Relaxed structures: Al2O3

Hydrostatic pressure was applied to Al2O3. The atoms and the lattice relaxed at each pressure.

Al2O3 (C2/m), at 1.5 GPa, relaxed in r2SCAN (VASP):
{"group": "C2/m", "cell": {"a": 11.76, "b": 2.903, "c": 5.608, "beta": 104.06}, "sites": [["Al", "4i", 0.0907, 0, 0.2959], ["Al", "4i", 0.1581, 0.5, 0.8173], ["O", "4i", 0.0048, 0.5, 0.2431], ["O", "4i", 0.1614, 0, 0.6091], ["O", "4i", 0.1733, 0, 0.0663]]}

Al2O3 (C2/m), at 1.5 GPa, relaxed in PBEsol (VASP):
{"group": "C2/m", "cell": {"a": 11.769, "b": 2.914, "c": 5.626, "beta": 104.07}, "sites": [["Al", "4i", 0.0912, 0, 0.2965], ["Al", "4i", 0.1581, 0.5, 0.8175], ["O", "4i", 0.0049, 0.5, 0.2436], ["O", "4i", 0.1625, 0, 0.6099], ["O", "4i", 0.173, 0, 0.0651]]}

Al2O3 (C2/m), at 3 GPa, relaxed in r2SCAN (VASP):
{"group": "C2/m", "cell": {"a": 11.724, "b": 2.896, "c": 5.598, "beta": 104.06}, "sites": [["Al", "4i", 0.091, 0, 0.2961], ["Al", "4i", 0.1582, 0.5, 0.8174], ["O", "4i", 0.0048, 0.5, 0.2435], ["O", "4i", 0.162, 0, 0.6091], ["O", "4i", 0.1731, 0, 0.0657]]}

Al2O3 (C2/m), at 3 GPa, relaxed in PBEsol (VASP):
{"group": "C2/m", "cell": {"a": 11.728, "b": 2.907, "c": 5.617, "beta": 104.09}, "sites": [["Al", "4i", 0.0915, 0, 0.2968], ["Al", "4i", 0.1582, 0.5, 0.8175], ["O", "4i", 0.0049, 0.5, 0.2441], ["O", "4i", 0.1633, 0, 0.61], ["O", "4i", 0.1728, 0, 0.0644]]}

Al2O3 (C2/m), at 4.5 GPa, relaxed in r2SCAN (VASP):
{"group": "C2/m", "cell": {"a": 11.689, "b": 2.89, "c": 5.589, "beta": 104.06}, "sites": [["Al", "4i", 0.0912, 0, 0.2963], ["Al", "4i", 0.1583, 0.5, 0.8174], ["O", "4i", 0.0048, 0.5, 0.2439], ["O", "4i", 0.1626, 0, 0.6092], ["O", "4i", 0.1729, 0, 0.0652]]}

Al2O3 (C2/m), at 4.5 GPa, relaxed in PBEsol (VASP):
{"group": "C2/m", "cell": {"a": 11.686, "b": 2.901, "c": 5.608, "beta": 104.09}, "sites": [["Al", "4i", 0.0919, 0, 0.2972], ["Al", "4i", 0.1583, 0.5, 0.8175], ["O", "4i", 0.005, 0.5, 0.2447], ["O", "4i", 0.1641, 0, 0.6103], ["O", "4i", 0.1726, 0, 0.0638]]}

Al2O3 (C2/m), at 6 GPa, relaxed in r2SCAN (VASP):
{"group": "C2/m", "cell": {"a": 11.653, "b": 2.884, "c": 5.58, "beta": 104.07}, "sites": [["Al", "4i", 0.0915, 0, 0.2965], ["Al", "4i", 0.1584, 0.5, 0.8174], ["O", "4i", 0.0048, 0.5, 0.2443], ["O", "4i", 0.1633, 0, 0.6093], ["O", "4i", 0.1727, 0, 0.0647]]}

Al2O3 (C2/m), at 6 GPa, relaxed in PBEsol (VASP):
{"group": "C2/m", "cell": {"a": 11.642, "b": 2.895, "c": 5.601, "beta": 104.11}, "sites": [["Al", "4i", 0.0924, 0, 0.2976], ["Al", "4i", 0.1583, 0.5, 0.8176], ["O", "4i", 0.0051, 0.5, 0.2455], ["O", "4i", 0.165, 0, 0.6106], ["O", "4i", 0.1723, 0, 0.063]]}
